Crystal record: TiMo3Te8 (Imm2)

TiMo3Te8 was built from MoTe2 (P63/mmc) by replacing 25% of the Mo by W in an ordered pattern, then replacing W by Ti.

Method
The geometry is from rev-vdW-DF2 (VASP, 450 eV cutoff) under symmetry constraints.

Computing times, on virtual CPUs of a shared server
Method | k-points | One run
rev-vdW-DF2 (VASP) | 9×9×9 | 4.5 min on 16 CPUs
revTPSS (VASP) | 9×9×9 | 26 min on 16 CPUs
One run is the wall time to compute the 12-atom cell from scratch, at fixed geometry with those k-points, plus any analysis of its bands, orbitals and charges, which differs between methods.

The density of states is a broadened average over interpolated bands, and can be 20% or more from the value at the Fermi level itself.

Structure
The crystal is orthorhombic (Imm2). Its primitive cell in POSCAR format:
TiMo3Te8
1.0
-3.5689 0 0
0 6.2189 0
-1.7845 -3.1094 -13.7675
Ti Mo Te
1 3 8
Direct
0.125 0.1972 0.75
0.625 0.7144 0.75
0.8749 0.7911 0.2501
0.3751 0.291 0.2499
0.3098 0.0236 0.3804
0.8097 0.5233 0.3806
0.5578 0.1095 0.8844
0.0606 0.6089 0.8789
0.6922 0.9751 0.6156
0.1894 0.48 0.6211
0.4403 0.8927 0.1194
0.9402 0.3932 0.1196

Properties
Method | Formation energy (eV/atom) | Volume per atom (Å³) | Density of states within 0.4 eV of E_F (states/eV per atom)
rev-vdW-DF2 | −0.318 | 25.46 | 0.44

It has no band gap in rev-vdW-DF2, and the states at the Fermi level are mainly Mo d, Te p and Ti d.